Orthorhombic Ca2GeO4 from first principles

Ca2GeO4 was derived from Ca2PbO4 (Pbam) by replacing Pb by Ge.

Structure relaxed by r2SCAN in the program VASP. Also run on that structure: the hybrid HSE06@PBE (GPAW). Relaxed separately: PBE (VASP).

Computing times, on virtual CPUs of a shared server
Method | k-points | One run
r2SCAN (VASP) | 4×3×8 | not given
r2SCAN (GPAW) | 4×3×8 | 5.7 min on 8 CPUs
PBE (VASP) | 4×3×8 | not given
SCAN (VASP) | 4×3×8 | not given
HSE06@PBE (GPAW) | 3×2×4 | 3.2 min on 4 CPUs
One run is the wall time to compute the 14-atom cell from scratch, at fixed geometry with those k-points, plus any analysis of its bands, orbitals and charges, which differs between methods.

A machine-learned potential finds that this structure, once disturbed, distorts and gains at least 55 meV per atom.

The crystal is orthorhombic (Pbam). Its primitive cell in extended XYZ format, in Å:
14
Lattice="5.6916 0 0 0 9.3356 0 0 0 3.1312" pbc="T T T"
O 0.702 7.641 0
O 4.99 1.694 0
O 3.548 6.362 0
O 2.144 2.973 0
O 1.628 5.145 1.566
O 4.063 4.191 1.566
O 1.217 0.477 1.566
O 4.474 8.858 1.566
Ca 2.411 7.647 1.566
Ca 3.281 1.688 1.566
Ca 5.257 6.356 1.566
Ca 0.435 2.98 1.566
Ge 2.846 4.668 0
Ge 0 0 0

Ca has 7 O at 2.32 to 2.62 Å; Ge has 6 O at 1.83 to 2.04 Å.

Property | r2SCAN | HSE06@PBE | PBE
Band gap (eV) | 3.39 | 4.54 | 2.65
Formation energy (eV/atom) | −2.708 | n/a | −2.454
Volume per atom (Å³) | 11.88 | n/a | 12.24
Bulk modulus (GPa) | n/a | n/a | 126
Harmonic-mean electron mass (m_e) | 0.404 | n/a | 0.388
Harmonic-mean hole mass (m_e) | 1.96 | n/a | 1.97

In r2SCAN the gap is indirect; the valence edge is mainly O p.

A sample of this composition has been made, with a cell that fits I41/acd (Chen et al., 2019).

At 0 K, PBE finds no imaginary vibration at the zone centre, though the machine-learned potential MACE-MPA-0 finds it unstable, with imaginary vibration at the zone centre (down to 46i cm⁻¹).